Relaxed structures: CuF3

One point defect at a time was put into CuF3: F vacancy; F interstitial; Cu interstitial. The perfect cell has 32 atoms. Its lattice was held, and the atoms relaxed.

CuF3 (Im-3), relaxed in r2SCAN:
{"group": "Im-3", "cell": {"a": 7.294}, "sites": [["Cu", "8c", 0.25, 0.25, 0.25], ["F", "24g", 0, 0.2086, 0.2863]]}

CuF3 (Im-3), relaxed in PBEsol:
{"group": "Im-3", "cell": {"a": 7.305}, "sites": [["Cu", "8c", 0.25, 0.25, 0.25], ["F", "24g", 0, 0.2067, 0.2879]]}

CuF3 (Im-3), relaxed in r2SCAN+D4:
{"group": "Im-3", "cell": {"a": 7.261}, "sites": [["Cu", "8c", 0.25, 0.25, 0.25], ["F", "24g", 0, 0.2056, 0.2885]]}

A neutral F vacancy in CuF3 (Im-3), 32-atom cell, relaxed in r2SCAN:
31
Lattice="0 0 -7.2944 0 7.2944 0 7.2944 0 0" pbc="T T T"
F 7.239 2.056 -5.899
F 5.169 3.586 -5.867
F 7.274 5.223 -5.768
F 2.09 3.628 -5.734
Cu 1.82 1.814 -5.479
Cu 1.817 5.462 -5.471
Cu 5.464 5.465 -5.48
Cu 5.493 1.848 -5.446
F 5.75 0.062 -5.268
F 1.541 0.004 -5.208
F 3.712 1.584 -5.223
F 3.653 5.704 -5.173
F 1.562 2.1 -3.647
F 5.839 2.224 -3.647
F 1.549 5.161 -3.647
F 5.714 5.182 -3.647
F 1.541 0.004 -2.086
F 3.712 1.584 -2.072
F 3.653 5.704 -2.121
F 5.75 0.062 -2.026
Cu 1.82 1.814 -1.816
Cu 5.493 1.848 -1.848
Cu 1.817 5.462 -1.824
Cu 5.464 5.465 -1.815
F 2.09 3.628 -1.561
F 7.274 5.223 -1.526
F 7.239 2.056 -1.395
F 5.169 3.586 -1.428
F 2.127 1.508 0
F 2.077 5.756 0
F 5.193 5.812 0

A neutral F vacancy in CuF3 (Im-3), 32-atom cell, relaxed in PBEsol:
31
Lattice="0 0 -7.3051 0 7.3051 0 7.3051 0 0" pbc="T T T"
F 7.258 2.057 -5.919
F 5.177 3.6 -5.884
F 2.102 3.638 -5.756
F 7.289 5.223 -5.791
Cu 1.821 1.816 -5.487
Cu 1.82 5.471 -5.478
Cu 5.472 5.471 -5.489
Cu 5.504 1.853 -5.442
F 5.756 0.053 -5.28
F 1.531 0.001 -5.198
F 3.71 1.587 -5.232
F 3.654 5.719 -5.162
F 1.557 2.113 -3.653
F 5.859 2.23 -3.653
F 1.535 5.152 -3.653
F 5.734 5.179 -3.653
F 1.531 0.001 -2.107
F 3.71 1.587 -2.073
F 3.654 5.719 -2.143
F 5.756 0.053 -2.026
Cu 5.504 1.853 -1.863
Cu 1.821 1.816 -1.818
Cu 1.82 5.471 -1.827
Cu 5.472 5.471 -1.816
F 2.102 3.638 -1.549
F 7.289 5.223 -1.514
F 7.258 2.057 -1.386
F 5.177 3.6 -1.421
F 2.139 1.495 0
F 2.093 5.78 0
F 5.184 5.831 0

A neutral F vacancy in CuF3 (Im-3), 32-atom cell, relaxed in r2SCAN+D4:
31
Lattice="0 0 -7.2615 0 7.2615 0 7.2615 0 0" pbc="T T T"
F 7.206 2.064 -5.892
F 5.119 3.568 -5.857
F 7.239 5.18 -5.762
F 2.102 3.61 -5.722
Cu 1.811 1.804 -5.454
Cu 5.438 5.439 -5.455
Cu 5.469 1.84 -5.423
Cu 1.808 5.436 -5.446
F 1.51 0.003 -5.17
F 5.747 0.062 -5.228
F 3.696 1.559 -5.176
F 3.636 5.695 -5.13
F 1.541 2.106 -3.631
F 5.834 2.24 -3.631
F 1.525 5.116 -3.631
F 5.702 5.141 -3.631
F 1.51 0.003 -2.092
F 3.696 1.559 -2.086
F 3.636 5.695 -2.132
F 5.747 0.062 -2.033
Cu 1.811 1.804 -1.807
Cu 5.469 1.84 -1.838
Cu 1.808 5.436 -1.816
Cu 5.438 5.439 -1.806
F 2.102 3.61 -1.539
F 7.239 5.18 -1.5
F 7.206 2.064 -1.369
F 5.119 3.568 -1.404
F 2.136 1.48 0
F 2.08 5.746 0
F 5.153 5.811 0

A neutral F interstitial in CuF3 (Im-3), 32-atom cell, relaxed in r2SCAN:
33
Lattice="0 0 -7.2944 0 7.2944 0 7.2944 0 0" pbc="T T T"
F 5.206 1.554 -7.239
F 2.261 2.135 -7.239
F 2.17 5.244 -7.239
F 5.262 5.881 -7.239
F 0.057 2.073 -5.802
F 1.673 0.048 -5.736
F 5.227 3.706 -5.704
F 0.033 5.295 -5.717
Cu 1.889 1.863 -5.416
Cu 5.531 1.885 -5.44
Cu 1.859 5.514 -5.42
Cu 5.503 5.546 -5.422
F 3.677 5.799 -5.154
F 5.818 0.088 -5.113
F 3.736 1.641 -5.057
F 2.118 3.687 -5.129
F 1.61 1.517 -3.592
F 5.991 2.341 -3.592
F 0.042 3.534 -3.592
F 5.633 5.323 -3.592
F 1.531 5.771 -3.592
F 5.818 0.088 -2.071
F 3.736 1.641 -2.127
F 2.118 3.687 -2.055
F 3.677 5.799 -2.03
Cu 1.889 1.863 -1.767
Cu 1.859 5.514 -1.763
Cu 5.503 5.546 -1.762
Cu 5.531 1.885 -1.744
F 5.227 3.706 -1.48
F 0.033 5.295 -1.467
F 1.673 0.048 -1.448
F 0.057 2.073 -1.381

A neutral F interstitial in CuF3 (Im-3), 32-atom cell, relaxed in PBEsol:
33
Lattice="0 0 -7.3051 0 7.3051 0 7.3051 0 0" pbc="T T T"
F 5.199 1.545 -7.25
F 2.279 2.155 -7.25
F 2.193 5.236 -7.25
F 5.243 5.915 -7.25
F 1.676 0.046 -5.765
F 0.061 2.074 -5.828
F 0.031 5.301 -5.752
F 5.228 3.717 -5.726
Cu 5.54 1.891 -5.45
Cu 1.892 1.865 -5.425
Cu 1.86 5.522 -5.428
Cu 5.51 5.557 -5.432
F 5.834 0.088 -5.103
F 3.741 1.645 -5.051
F 2.118 3.695 -5.116
F 3.68 5.815 -5.137
F 1.616 1.491 -3.597
F 6.015 2.361 -3.597
F 0.051 3.512 -3.597
F 5.661 5.318 -3.597
F 1.5 5.784 -3.597
F 5.834 0.088 -2.091
F 3.741 1.645 -2.143
F 2.118 3.695 -2.078
F 3.68 5.815 -2.057
Cu 1.892 1.865 -1.769
Cu 1.86 5.522 -1.766
Cu 5.51 5.557 -1.762
Cu 5.54 1.891 -1.744
F 5.228 3.717 -1.468
F 1.676 0.046 -1.429
F 0.061 2.074 -1.367
F 0.031 5.301 -1.443

A neutral F interstitial in CuF3 (Im-3), 32-atom cell, relaxed in r2SCAN+D4:
33
Lattice="0 0 -7.2615 0 7.2615 0 7.2615 0 0" pbc="T T T"
F 5.174 1.529 -7.206
F 2.269 2.143 -7.206
F 2.184 5.205 -7.206
F 5.22 5.876 -7.206
F 0.057 2.085 -5.789
F 1.645 0.047 -5.733
F 5.177 3.689 -5.689
F 0.031 5.25 -5.713
Cu 1.88 1.854 -5.392
Cu 5.505 1.876 -5.412
Cu 1.849 5.488 -5.396
Cu 5.477 5.521 -5.399
F 5.819 0.087 -5.076
F 2.131 3.671 -5.087
F 3.658 5.797 -5.111
F 3.718 1.609 -5.021
F 1.587 1.488 -3.576
F 5.968 2.346 -3.576
F 0.07 3.528 -3.576
F 5.614 5.282 -3.576
F 1.497 5.762 -3.576
F 5.819 0.087 -2.076
F 3.718 1.609 -2.13
F 2.131 3.671 -2.065
F 3.658 5.797 -2.041
Cu 1.88 1.854 -1.759
Cu 1.849 5.488 -1.755
Cu 5.477 5.521 -1.753
Cu 5.505 1.876 -1.739
F 5.177 3.689 -1.462
F 1.645 0.047 -1.419
F 0.057 2.085 -1.363
F 0.031 5.25 -1.438

A neutral Cu interstitial in CuF3 (Im-3), 32-atom cell, relaxed in r2SCAN:
{"group": "Pmmm", "cell": {"a": 7.294, "b": 7.294, "c": 7.294}, "sites": [["Cu", "8A", 0.2449, 0.2471, 0.2466], ["Cu", "1h", 0.5, 0.5, 0.5], ["F", "4u", 0, 0.1974, 0.2013], ["F", "4v", 0.5, 0.3181, 0.3145], ["F", "4w", 0.2989, 0, 0.2876], ["F", "4x", 0.2073, 0.5, 0.2147], ["F", "4y", 0.3059, 0.2208, 0], ["F", "4z", 0.202, 0.2817, 0.5]]}

A neutral Cu interstitial in CuF3 (Im-3), 32-atom cell, relaxed in PBEsol:
{"group": "Pmmm", "cell": {"a": 7.305, "b": 7.305, "c": 7.305}, "sites": [["Cu", "8A", 0.2446, 0.2471, 0.2466], ["Cu", "1h", 0.5, 0.5, 0.5], ["F", "4u", 0, 0.1962, 0.2002], ["F", "4v", 0.5, 0.3185, 0.3146], ["F", "4w", 0.3004, 0, 0.2887], ["F", "4x", 0.2069, 0.5, 0.2142], ["F", "4y", 0.3076, 0.2202, 0], ["F", "4z", 0.202, 0.2826, 0.5]]}

A neutral Cu interstitial in CuF3 (Im-3), 32-atom cell, relaxed in r2SCAN+D4:
{"group": "Pmmm", "cell": {"a": 7.261, "b": 7.261, "c": 7.261}, "sites": [["Cu", "8A", 0.2449, 0.2469, 0.2464], ["Cu", "1h", 0.5, 0.5, 0.5], ["F", "4u", 0, 0.1954, 0.2], ["F", "4v", 0.5, 0.3179, 0.3137], ["F", "4w", 0.2996, 0, 0.2923], ["F", "4x", 0.2069, 0.5, 0.2102], ["F", "4y", 0.3075, 0.2163, 0], ["F", "4z", 0.2006, 0.2857, 0.5]]}
